Relaxed structures: TiNb2CN2

The amount of O in TiNb2CN2 was varied, by putting it in place of one N atom (next to 5 Nb and 1 Ti) in cells of 30 and 12 atoms. In each cell the atoms and the lattice relaxed.

O substituting for N (next to 5 Nb and 1 Ti) in TiNb2CN2 (I4mm), 10% O, relaxed in PBE (VASP):
{"group": "I4", "cell": {"a": 6.977, "c": 13.15}, "sites": [["C", "2a", 0, 0, 0.8643], ["C", "8c", 0.1011, 0.2984, 0.364], ["N", "2a", 0, 0, 0.199], ["N", "8c", 0.1003, 0.2977, 0.6982], ["N", "8c", 0.1109, 0.2944, 0.0379], ["Nb", "2a", 0, 0, 0.0296], ["Nb", "2a", 0, 0, 0.3587], ["Nb", "8c", 0.0991, 0.3031, 0.866], ["Nb", "8c", 0.0992, 0.3224, 0.53], ["O", "2a", 0, 0, 0.5387], ["Ti", "2a", 0, 0, 0.7096], ["Ti", "8c", 0.101, 0.3036, 0.2039]]}

O substituting for N (next to 5 Nb and 1 Ti) in TiNb2CN2 (I4mm), 25% O, relaxed in PBE (VASP):
12
Lattice="-0.0075 -3.1328 -3.1029 0.0092 3.1338 -3.1039 6.59 -1.5483 -1.5533" pbc="T T T"
Ti 6.538 -3.094 -6.19
N 2.122 -1.456 -4.643
Nb 4.352 -1.533 -4.638
O 2.062 1.397 -4.643
Nb 2.238 -3.165 -3.258
N 0.004 -3.1 -3.093
C 4.388 -3.092 -3.079
Ti 6.454 -3.093 -3.101
N 0.012 0.02 -3.088
C 4.442 0.042 -3.101
Nb 2.258 -0.032 -2.931
Nb 4.484 -1.514 -1.543
